Relaxed structures: GeSi3

One point defect at a time was put into GeSi3: Si vacancy (next to 1 Ge and 3 Si); Ge vacancy. The perfect cell has 32 atoms. Its lattice was held, and the atoms relaxed.

GeSi3 (Pmn21), relaxed in PBEsol (GPAW):
{"group": "Pmn2_1", "cell": {"a": 3.89, "b": 7.774, "c": 5.494}, "sites": [["Ge", "2a", 0, 0.6273, 0.2497], ["Si", "2a", 0, 0.1228, 0.2502], ["Si", "2a", 0, 0.371, 0.4947], ["Si", "2a", 0, 0.8791, 0.5054]]}

A neutral Si vacancy (next to 1 Ge and 3 Si) in GeSi3 (Pmn21), 32-atom cell, relaxed in PBEsol (GPAW):
31
Lattice="5.4936 0 7.7744 5.4936 0 -7.7744 5.4936 7.7799 0" pbc="T T T"
Ge 6.862 1.924 -4.894
Si 8.27 3.892 -4.892
Ge 4.146 0 -2.9
Si 5.584 1.922 -2.856
Ge 9.637 3.896 -2.888
Si 11.078 5.858 -2.856
Si 6.994 1.867 -0.955
Si 6.845 5.842 -0.967
Si 12.487 5.913 -0.955
Si 2.718 0 -0.938
Si 8.211 3.89 -0.947
Si 9.503 0 0.858
Si 5.517 1.926 0.904
Si 10.909 1.92 0.907
Si 4.13 3.876 0.939
Si 9.624 3.904 0.939
Si 5.415 5.86 0.907
Si 11.011 5.854 0.904
Si 4.146 0 0.953
Si 2.798 0 2.911
Si 8.266 0 2.86
Ge 6.848 1.931 2.911
Si 8.27 3.888 2.883
Ge 12.342 5.849 2.911
Ge 6.862 5.856 2.88
Si 5.461 1.891 4.909
Ge 9.637 3.883 4.887
Si 10.955 5.889 4.909
Ge 3.918 0 5.08
Si 6.845 1.938 6.808
Si 8.211 3.89 6.828

A neutral Si vacancy (next to 1 Ge and 3 Si) in GeSi3 (Pmn21), 32-atom cell, relaxed in LDA (CP2K):
31
Lattice="5.4308 0 7.6859 5.4308 0 -7.6859 5.4308 7.6908 0" pbc="T T T"
Ge 6.782 1.905 -4.832
Si 8.171 3.847 -4.83
Ge 4.096 0 -2.871
Ge 9.525 3.854 -2.857
Si 5.51 1.899 -2.83
Si 10.941 5.791 -2.83
Si 6.77 5.772 -0.956
Si 2.691 0 -0.934
Si 6.904 1.845 -0.945
Si 8.122 3.84 -0.94
Si 12.335 5.846 -0.945
Si 4.094 0 0.947
Si 9.398 0 0.856
Si 5.455 1.904 0.903
Si 10.79 1.898 0.904
Si 4.082 3.832 0.933
Si 9.513 3.859 0.933
Si 5.36 5.792 0.904
Si 10.886 5.787 0.903
Si 8.165 0 2.833
Si 2.752 0 2.879
Ge 6.773 1.911 2.88
Si 8.171 3.844 2.856
Ge 6.782 5.786 2.854
Ge 12.204 5.78 2.88
Si 5.402 1.882 4.848
Ge 9.525 3.837 4.829
Si 10.833 5.809 4.848
Ge 3.911 0 4.981
Si 6.77 1.919 6.73
Si 8.122 3.851 6.746

A neutral Ge vacancy in GeSi3 (Pmn21), 32-atom cell, relaxed in PBEsol (GPAW):
31
Lattice="5.4936 0 7.7744 5.4936 0 -7.7744 5.4936 7.7799 0" pbc="T T T"
Si 8.329 3.353 -4.891
Si 5.472 1.945 -3.348
Ge 4.057 0.024 -2.917
Ge 9.678 3.862 -2.926
Si 11.012 5.897 -2.91
Si 6.849 1.945 -1.263
Si 8.213 0.021 -1.002
Si 8.213 3.869 -1.002
Si 6.858 5.834 -0.953
Si 12.352 5.836 -0.953
Si 2.718 0.018 -0.873
Si 5.552 1.945 0.782
Si 4.181 0.033 0.982
Si 9.551 0.023 0.979
Si 4.181 3.857 0.982
Si 9.551 3.867 0.979
Si 10.947 5.779 0.967
Si 5.454 5.891 0.967
Si 10.908 1.945 1.381
Si 2.836 0.537 2.884
Ge 6.867 1.945 2.9
Si 8.183 4.049 2.885
Ge 12.388 5.496 2.897
Ge 6.895 6.173 2.897
Si 13.677 7.621 2.885
Ge 4.185 0.028 4.848
Ge 9.55 3.866 4.857
Si 11.012 5.773 4.865
Si 5.611 1.945 5.046
Si 8.212 3.872 6.901
Si 6.847 1.945 7.122

A neutral Ge vacancy in GeSi3 (Pmn21), 32-atom cell, relaxed in LDA (CP2K):
31
Lattice="5.4308 0 7.6859 5.4308 0 -7.6859 5.4308 7.6908 0" pbc="T T T"
Si 8.232 3.335 -4.829
Si 5.398 1.923 -3.295
Ge 4.011 0.019 -2.887
Ge 9.568 3.818 -2.892
Si 10.88 5.827 -2.881
Si 6.773 1.923 -1.241
Si 8.125 0.02 -0.994
Si 8.125 3.825 -0.994
Si 2.692 0.017 -0.871
Si 6.781 5.766 -0.946
Si 12.212 5.77 -0.946
Si 5.49 1.923 0.784
Si 4.133 0.031 0.971
Si 9.443 0.021 0.97
Si 4.133 3.815 0.971
Si 9.443 3.825 0.97
Si 10.828 5.714 0.959
Si 5.397 5.822 0.959
Si 10.785 1.923 1.36
Si 2.801 0.51 2.857
Ge 6.79 1.923 2.869
Si 8.09 3.997 2.858
Ge 12.242 5.45 2.867
Ge 6.811 6.086 2.867
Si 13.521 7.539 2.858
Ge 4.138 0.027 4.794
Ge 9.442 3.826 4.799
Si 10.88 5.709 4.805
Si 5.538 1.923 4.978
Si 8.123 3.829 6.814
Si 6.771 1.923 7.028
